Relaxed structures: MnCuAl4

In MnCuAl4, every Cu atom was replaced by Ni, Ag, Pt or Au. Each began in the structure of MnCuAl4, and the atoms and the lattice relaxed within its symmetry.

MnPtAl4 (I422), held on the lattice of MnCuAl4, spin-polarized, relaxed in PBE (Quantum ESPRESSO):
{"group": "I422", "cell": {"a": 5.934, "c": 5.25}, "sites": [["Al", "8j", 0.1765, 0.3235, 0.25], ["Mn", "2b", 0, 0, 0.5], ["Pt", "2a", 0, 0, 0]]}
